Crystal record: NaBiTi2O6 (I-42m)

NaBiTi2O6 was derived from NaLaTi2O6 (I-42m; itself made from SrTiO3 by substitution) by replacing La by Bi.

Structure relaxed by PBEsol in the program VASP. Also run on that structure: the hybrid HSE06 (VASP) and r2SCAN (GPAW). Relaxed separately: the machine-learned potential SevenNet-0.

Computing times, on virtual CPUs of a shared server
Method | k-points | One run
PBEsol (VASP) | 6×6×6 | not given
r2SCAN (GPAW) | 6×6×6 | 3.8 min on 8 CPUs
HSE06 (VASP) | 3×3×3 | not given
SevenNet-0 | n/a | under 1 s on 1 CPU
One run is the wall time to compute the 10-atom cell from scratch, at fixed geometry with those k-points, plus any analysis of its bands, orbitals and charges, which differs between methods.

A machine-learned potential finds that this structure, once disturbed, distorts and gains at least 19 meV per atom. The HSE06 k-mesh misses a band edge, which was reached by a step of 0.15 eV along the PBEsol bands. Spin-orbit coupling is left out of the properties listed below, though the crystal holds Bi.

data_NaBiTi2O6
_symmetry_space_group_name_H-M 'I-42m'
_symmetry_Int_Tables_number 121
_cell_length_a 5.378
_cell_length_b 5.378
_cell_length_c 7.818
_cell_angle_alpha 90
_cell_angle_beta 90
_cell_angle_gamma 90
loop_
_atom_site_label
_atom_site_fract_x
_atom_site_fract_y
_atom_site_fract_z
O1 0.3063 0.3063 0.2584
O2 0 0.5 0
Na1 0 0 0.5
Ti1 0 0.5 0.25
Bi1 0 0 0

Bi has 8 O at 2.40 to 2.69 Å.

Method | Band gap (eV) | Formation energy (eV/atom) | Volume per atom (Å³)
PBEsol | 2.16 | −2.505 | 11.31
HSE06 | 3.56 | n/a | n/a
SevenNet-0 | n/a | −2.436 | 11.67
r2SCAN | 2.59 | n/a | n/a

In PBEsol the gap is nearly direct; the valence edge is mainly O p; the conduction edge is mainly Ti d.

A sample of this composition has been made, with a cell that fits R3c (Liu et al., 2015).

At 0 K, SevenNet-0 finds it unstable, with imaginary vibration at the zone centre (down to 162i cm⁻¹).